AlScInN3 (Imm2)

This crystal was derived from YScInN3 (Imm2; itself made from ScN by substitution) by replacing Y by Al.

Structure relaxed by PBEsol in the program VASP. Also run on that structure: r2SCAN (VASP). Relaxed separately: the machine-learned potential PET-MAD-S 1.6+D3(BJ).

Computing times, on virtual CPUs of a shared server
Method | k-points | One run
PBEsol (VASP) | 8×8×8 | 2.2 min on 1 CPU
r2SCAN (VASP) | 8×8×8 | 3.6 min on 2 CPUs
PET-MAD-S 1.6+D3(BJ) | n/a | under 1 s on 1 CPU
One run is the wall time to compute the 6-atom cell from scratch, at fixed geometry with those k-points, plus any analysis of its bands, orbitals and charges, which differs between methods.

The crystal is orthorhombic (Imm2). Its primitive cell in JSON:
{"lattice_angstrom": [[-1.5508, 2.2388, 4.6563], [1.5508, -2.2388, 4.6563], [1.5508, 2.2388, -4.6563]], "species": ["N", "N", "N", "Sc", "Al", "In"], "fractional": [[0.5204, 0.0204, 0.5], [0.1598, 0.6598, 0.5], [0.8193, 0.3193, 0.5], [0.0013, 0.0013, 0.0], [0.6655, 0.6655, 0.0], [0.3336, 0.3336, 0.0]]}

Sc has 6 N at 2.14 to 2.30 Å; Al has 6 N at 2.06 to 2.24 Å; In has 6 N at 2.24 to 2.33 Å.

At 0 K, PET-MAD-S 1.6+D3(BJ) finds it unstable, with imaginary vibration at the zone centre (down to 119i cm⁻¹).

Property | Method and value
Band gap (eV) | PBEsol gives 1.85, r2SCAN gives 2.39
Formation energy (eV/atom) | PBEsol gives −0.978, PET-MAD-S 1.6+D3(BJ) gives −1.168
Volume per atom (Å³) | PBEsol gives 10.78, PET-MAD-S 1.6+D3(BJ) gives 10.62
Harmonic-mean electron mass (m_e) | PBEsol gives 0.515
Harmonic-mean hole mass (m_e) | PBEsol gives 0.52

In PBEsol the gap is indirect; the valence edge is mainly N p; the conduction edge is mainly Sc d.